Computed properties of AgCu2I2Br2 (P-42m)

This crystal was built from AgCu2I4 (P-42m) by making a 2 + 2 superlattice of I and Br (001) planes.

How was it computed?
Structure relaxed by r2SCAN in the program VASP. Relaxed separately: PBEsol (VASP) and the machine-learned potential PET-MAD-S 1.6.

Computing times, on virtual CPUs of a shared AMD EPYC server
Method | k-points | One run
r2SCAN (VASP) | 6×6×3 | not given
r2SCAN (GPAW) | 6×6×3 | 13 min on 8 CPUs
PBEsol (VASP) | 6×6×3 | not given
PET-MAD-S 1.6 | n/a | under 1 s on 1 CPU
One run is the wall time to compute the 14-atom cell from scratch, at fixed geometry with those k-points, plus any analysis of its bands, orbitals and charges, which differs between methods.

The formation energy's elemental references include the Br2 molecule and the I2 molecule. The density of states is a broadened average over interpolated bands, and can be 20% or more from the value at the Fermi level itself.

Where are the atoms?
Tetragonal, P-42m (No. 111), with a = 5.813 Å, c = 12.285 Å
Cu 2e (0, 1/2, 0), 2f (0, 1/2, 1/2)
Ag 2g (0, 0, 0.2327)
Br 4n (0.262, 0.738, 0.1064)
I 4n (0.265, 0.265, 0.3739)

What is known of its stability?
At 0 K, PET-MAD-S 1.6 finds no imaginary vibration in a supercell of 56 atoms.

What does the calculation predict?
Property | r2SCAN | PBEsol | PET-MAD-S 1.6
Formation energy (eV/atom) | −0.450 | −0.379 | −0.447
Volume per atom (Å³) | 29.65 | 28.26 | 29.65
Bulk modulus (GPa) | n/a | n/a | 21
Density of states within 0.4 eV of E_F (states/eV per atom) | 0.84 | 0.77 | n/a

It has no band gap in r2SCAN. The tight-binding model GFN1-xTB disagrees on the density of states within 0.4 eV of E_F, giving 1.87 states/eV per atom. The hybrid HSE06 in the program VASP has no result, as it failed a test of convergence.